Eu3CoTa2O9 (P-3m1)

The starting structure is that of Ba3CoNb2O9 (C2/m), with Ba replaced by Eu, and Nb replaced by Ta.

Method
VASP relaxed the atoms and the lattice in PBE+U, with PBE PAW potentials (O, Co, Eu, Ta_pv), a 520 eV cutoff, Gaussian smearing of 0.05 eV, U = 3.32 eV on Co d, U = 6 eV on Eu f and 5×5×3 k-points along the computed cell's own vectors. The spins are collinear and spin–orbit coupling is left out, so no moment has an orbital part. An atom's moment is the part within a sphere round it, so the atoms' moments needn't add up to the cell's. In a test, such moments on V to Ni lay typically 0.2 to 0.4 μB from measured ordered moments. In a test, a search of spin orders like the one below ended with antiparallel spins for three in four known antiferromagnets, and with parallel ones for seven in eight ferromagnets.

Computing times, on virtual CPUs of a shared Intel Xeon server
Method | k-points | Work | Runs | Total CPU time
PBE+U (VASP) | 5×5×3 | 1 cell of 15 atoms, relaxed | 5 | 2.5 h
A total includes any relaxation, mostly from another method's geometry, and further runs for band edges, spin states, other properties or references, whose cells and meshes can differ.

A machine-learned potential finds that the relaxed structure, once disturbed, distorts and gains about 24 meV per atom or more. The PBE+U formation energy is against the pure elements, each relaxed by the same method but with no U on Co. It includes the fitted corrections of Wang et al. (2021) that the Materials Project uses: −0.687 eV for each O and −1.638 eV for each Co. In a test on known compounds, such values lay typically 0.05 eV per atom from measured enthalpies, and over 0.18 in one case of ten. It doesn't show whether the crystal is stable against other compounds.

Structure
The crystal is trigonal (P-3m1). Its 15-atom cell in extended XYZ format, in Å:
15
Lattice="4.9437 -2.8543 0.0052 4.9437 2.8543 0.0052 -0.0073 0 7.043" pbc="T T T"
O 2.472 1.427 0.003
O 4.944 0 0.005
O 2.472 -1.427 0.003
O 4.1 -1.401 4.744
O 1.673 0 4.742
O 4.1 1.401 4.744
O 5.78 1.401 2.309
O 8.207 0 2.312
O 5.78 -1.401 2.309
Co -0.004 0 3.521
Eu 0 0 0
Eu 3.293 0 2.411
Eu 6.587 0 4.642
Ta 3.29 0 5.801
Ta 6.59 0 1.252

Spin moments in μB, in the same order of atoms:
PBE+U: −0.01 −0.01 −0.01 0.02 0.02 0.02 0.02 0.02 0.02 2.74 6.73 6.73 6.73 0.03 0.03

Results
Property | Method and value
Net spin moment of the 15-atom cell | PBE+U gives 24.00 μB
Formation energy | PBE+U gives −3.157 eV/atom
Volume | PBE+U gives 13.25 Å³ per atom

In PBE+U the state given has parallel spins, and a gap at the computed k-points. Its spins started with sizes of 4 μB on Co and 7 μB on Eu. The crystal was first relaxed from a start with parallel spins, and two other patterns of signs were then tried at that geometry. The first state is the one given. The nearest other had antiparallel spins that don't cancel, with a net moment of 18.00 μB for this cell, and lay 164 meV per atom of Co or Eu above it. An order that wasn't tried may lie lower. The relaxation kept the symmetry of the atoms and their starting spins. Any distortions of under 0.02 Å were then averaged out. The crystal started in the space group C2/m and ended in P-3m1.